Crystal record: MgTiO3 (P-1)

The starting structure is a calculated one from the Alexandria database (agm002171707).

How was it computed?
We optimised the atoms and lattice with plane-wave HSE06 in our DFT code, keeping the symmetry. For comparison we relaxed it with r2SCAN (our DFT code) and the machine-learned potential MACE-MPA-0.

Computing times, on virtual CPUs of a shared AMD EPYC server
Method | k-points | One run
HSE06 (our DFT code) | 5×5×5 | 73 s on 2 CPUs
HSE06 (VASP) | 3×3×3 | not given
r2SCAN (our DFT code) | 5×5×5 | 61 s on 1 CPU
r2SCAN+rVV10 (our DFT code) | 5×5×5 | 35 s on 1 CPU
HISS (our DFT code) | 3×3×3 | 37 s on 1 CPU
MACE-MPA-0 | n/a | under 1 s on 1 CPU
One run is the wall time to compute the 10-atom cell from scratch, at fixed geometry with those k-points, plus any analysis of its bands, orbitals and charges, which differs between methods. Semilocal runs correct the energies, forces and stresses of HSE06 (VASP) for a coarse k-mesh, and a single run's time leaves them out.

Where are the atoms?
The crystal is triclinic (P-1). Its primitive cell in extended XYZ format, in Å:
10
Lattice="5.4179 0.0069 -0.008 1.6637 5.2001 0.0053 1.8707 1.9442 5.0477" pbc="T T T"
O 3.679 5.235 4.399
O 5.274 1.917 0.646
O 3.204 3.696 2.296
O 5.748 3.455 2.749
O 2.689 1.216 1.745
O 6.263 5.936 3.3
Mg 1.63 2.819 1.243
Mg 7.322 4.332 3.802
Ti 4.564 5.016 2.907
Ti 4.388 2.136 2.138

Mg has 5 O at 1.96 to 2.09 Å; Ti has 5 O at 1.75 to 1.99 Å.

What does the calculation predict?
Property | HSE06 | r2SCAN | MACE-MPA-0
Band gap (eV) | 5.33 | 3.97 | n/a
Formation energy (eV/atom) | −3.006 | −3.110 | −3.044
Volume per atom (Å³) | 14.22 | 14.19 | 14.73
Bulk modulus (GPa) | n/a | n/a | 78
Harmonic-mean electron mass (m_e) | n/a | 2.561 | n/a
Harmonic-mean hole mass (m_e) | n/a | 2.84 | n/a

In HSE06 the gap is indirect; the valence edge is mainly O p.

What has been measured?
A sample of this composition has been made, with a cell that fits R-3 (Sánchez-Zambrano et al., 2022).

What is known of its stability?
At 0 K, PBEsol in our DFT code finds no imaginary vibration at the zone centre.